Relaxed structures: CdSnF6

Biaxial strain was applied to CdSnF6 in the (0001) plane. Positive strain is tensile. The atoms and the rest of the lattice relaxed, so that the only stress is the imposed one.

CdSnF6 (R-3), +1.5% biaxial strain in the (0001) plane, relaxed in PBE (doubtful):
{"group": "R-3", "cell": {"a": 5.728, "c": 14.613}, "sites": [["Cd", "3b", 0, 0, 0.5], ["F", "18f", 0.0231, 0.6086, 0.7453], ["Sn", "3a", 0, 0, 0]]}

CdSnF6 (R-3), +3% biaxial strain in the (0001) plane, relaxed in PBE (doubtful):
{"group": "R-3", "cell": {"a": 5.812, "c": 14.472}, "sites": [["Cd", "3b", 0, 0, 0.5], ["F", "18f", 0.0237, 0.4245, 0.7458], ["Sn", "3a", 0, 0, 0]]}

CdSnF6 (R-3), +4.5% biaxial strain in the (0001) plane, relaxed in PBE (doubtful):
{"group": "R-3", "cell": {"a": 5.897, "c": 14.339}, "sites": [["Cd", "3b", 0, 0, 0.5], ["F", "18f", 0.0242, 0.4356, 0.7463], ["Sn", "3a", 0, 0, 0]]}

CdSnF6 (R-3), +4.5% biaxial strain in the (0001) plane, other dimensions held, relaxed in PBE (doubtful):
{"group": "R-3", "cell": {"a": 5.897, "c": 14.754}, "sites": [["Cd", "3b", 0, 0, 0.5], ["F", "18f", 0.0214, 0.5733, 0.7449], ["Sn", "3a", 0, 0, 0]]}
